Tetragonal SrBe2As2 from first principles

The starting structure is a calculated one, made by putting other elements into a structure from the Materials Project or the Crystallography Open Database and relaxing it with the learned potential PET-OMat.

Method
The geometry is from HSE06 (VASP, 450 eV cutoff) under symmetry constraints. Values from r2SCAN (VASP) and the machine-learned potential PET-MAD-S 1.6 follow a separate relaxation.

Computing times, on virtual CPUs of a shared Intel Xeon server
Method | k-points | One run
HSE06 (VASP) | 6×6×6 | not given
r2SCAN (VASP) | 10×10×10 | not given
r2SCAN+D3(BJ) (GPAW) | 10×10×10 | 9.3 min on 2 CPUs
sX-LDA (VASP) | 6×6×6 | not given
PET-MAD-S 1.6 | n/a | under 1 s on 1 CPU
One run is the wall time to compute the 5-atom cell from scratch, at fixed geometry with those k-points, plus any analysis of its bands, orbitals and charges, which differs between methods. Semilocal runs correct the energies, forces and stresses of HSE06 (VASP) for a coarse k-mesh, and a single run's time leaves them out.

Properties
Property | Method and value
Band gap (eV) | HSE06 gives 1.26, r2SCAN gives 0.95
Formation energy (eV/atom) | HSE06 gives −0.719, r2SCAN gives −0.742, PET-MAD-S 1.6 gives −0.758
Volume per atom (Å³) | HSE06 gives 18.41, r2SCAN gives 18.58, PET-MAD-S 1.6 gives 18.56
Bulk modulus (GPa) | PET-MAD-S 1.6 gives 64
Harmonic-mean electron mass (m_e) | r2SCAN gives 0.534

In HSE06 the gap is indirect; the valence edge is mainly As p. PBEsol in the program Quantum ESPRESSO disagrees on the band gap, giving 0.54 eV. All-electron PBEsol in the program Elk disagrees on the band gap, giving 0.58 eV.

Stability
At 0 K, PBEsol in the program Quantum ESPRESSO finds no imaginary vibration at the zone centre.

Structure
data_SrBe2As2
_symmetry_space_group_name_H-M 'I4/mmm'
_symmetry_Int_Tables_number 139
_cell_length_a 3.782
_cell_length_b 3.782
_cell_length_c 12.866
_cell_angle_alpha 90
_cell_angle_beta 90
_cell_angle_gamma 90
loop_
_atom_site_label
_atom_site_fract_x
_atom_site_fract_y
_atom_site_fract_z
Be1 0 0.5 0.25
As1 0 0 0.3539
Sr1 0 0 0